Nb4Mn4Ni4Zn3Ga (P-43m)

Nb4Mn4Ni4Zn3Ga was derived from NbMnIrAl (F-43m) by replacing Ir by Ni, then replacing 25% of the Al by Ga in an ordered pattern, then replacing Al by Zn.

How was it computed?
The geometry is from PBEsol (420 eV cutoff) under symmetry constraints. Values from the hybrid HSE06 and the machine-learned potential MACE-MPA-0 follow a separate relaxation.

Computing times, on virtual CPUs of a shared AMD EPYC server
Method | k-points | One run
PBEsol | 5×5×5 | 29 s on 1 CPU
r2SCAN | 5×5×5 | 24 s on 1 CPU
HISS | 5×5×5 | 57 s on 8 CPUs
HSE06 | 5×5×5 | 46 s on 8 CPUs
MACE-MPA-0 | n/a | under 1 s on 1 CPU
One run is the wall time to compute the 16-atom cell from scratch, at fixed geometry with those k-points, plus any analysis of its bands, orbitals and charges, which differs between methods.

The properties listed below are for a state with no moment on Mn or Ni. The formation energy's elemental references include antiferromagnetic fcc Mn. HSE06 tends to make a metal's bands too wide and its moments too large, so a GGA is often nearer to measurement. The density of states is a broadened average over interpolated bands, and can be 20% or more from the value at the Fermi level itself.

What does the calculation predict?
Property | Method and value
Formation energy (eV/atom) | PBEsol gives −0.086, HSE06 gives 0.264, MACE-MPA-0 gives −0.097
Volume per atom (Å³) | PBEsol gives 12.82, HSE06 gives 13.07, MACE-MPA-0 gives 13.79
Bulk modulus (GPa) | PBEsol gives 206, MACE-MPA-0 gives 152
Density of states within 0.4 eV of E_F (states/eV per atom) | PBEsol gives 0.85, HSE06 gives 0.31
Shear modulus (GPa) | PBEsol gives 57, MACE-MPA-0 gives 47

It has no band gap in PBEsol, and the states at the Fermi level are mainly Mn d and Ni d. It has none in HISS or HSE06 either. r2SCAN in a DFT program disagrees on the shear modulus, giving 75 GPa.

What is known of its stability?
At 0 K, PBEsol finds no imaginary vibration at the zone centre.

Where are the atoms?
The crystal is cubic, P-43m (No. 215), with a = 5.898 Å. Its sites are Ga 1b (1/2, 1/2, 1/2); Zn 3d (0, 0, 1/2); Mn 4e (0.251, 0.251, 0.749); Nb 1a (0, 0, 0), 3c (0, 1/2, 1/2); Ni 4e (0.249, 0.249, 0.249).